Relaxed structures: Na3AgIn2

In Na3AgIn2, one Ag atom in 4 was replaced by Zn or Au. All runs used one cell of 24 atoms, in which the atoms and the lattice relaxed.

Na3AgIn2 (Fd-3m), relaxed in r2SCAN (VASP):
{"group": "Fd-3m", "origin": 2, "cell": {"a": 13.637}, "sites": [["Ag", "16d", 0, 0, 0.5], ["In", "32e", 0.0425, 0.0425, 0.7075], ["Na", "48f", 0.0796, 0.375, 0.375]]}

Zn substituting for Ag in Na3AgIn2 (Fd-3m), 1 in 4, relaxed in r2SCAN (VASP):
{"group": "R-3m", "cell": {"a": 9.684, "c": 23.34}, "sites": [["Ag", "9d", 0, 0.5, 0.5], ["In", "6c", 0, 0, 0.2069], ["In", "18h", 0.11, 0.22, 0.0964], ["Na", "18h", 0.0613, 0.5307, 0.1098], ["Na", "18h", 0.062, 0.531, 0.3598], ["Zn", "3a", 0, 0, 0]]}

Zn substituting for Ag in Na3AgIn2 (Fd-3m), 1 in 4, relaxed in PBEsol (VASP):
{"group": "R-3m", "cell": {"a": 9.615, "c": 23.213}, "sites": [["Ag", "9d", 0, 0.5, 0.5], ["In", "6c", 0, 0, 0.2068], ["In", "18h", 0.1102, 0.2205, 0.0966], ["Na", "18h", 0.063, 0.5315, 0.1093], ["Na", "18h", 0.064, 0.532, 0.3597], ["Zn", "3a", 0, 0, 0]]}

Au substituting for Ag in Na3AgIn2 (Fd-3m), 1 in 4, relaxed in r2SCAN (VASP):
{"group": "R-3m", "cell": {"a": 9.647, "c": 23.456}, "sites": [["Ag", "9d", 0, 0.5, 0.5], ["Au", "3a", 0, 0, 0], ["In", "6c", 0, 0, 0.2073], ["In", "18h", 0.11, 0.2201, 0.0967], ["Na", "18h", 0.0586, 0.5293, 0.3602], ["Na", "18h", 0.0607, 0.5303, 0.1098]]}

Au substituting for Ag in Na3AgIn2 (Fd-3m), 1 in 4, relaxed in PBEsol (VASP):
{"group": "R-3m", "cell": {"a": 9.573, "c": 23.296}, "sites": [["Ag", "9d", 0, 0.5, 0.5], ["Au", "3a", 0, 0, 0], ["In", "6c", 0, 0, 0.2075], ["In", "18h", 0.1101, 0.2202, 0.0969], ["Na", "18h", 0.0618, 0.5309, 0.3592], ["Na", "18h", 0.0628, 0.5314, 0.109]]}
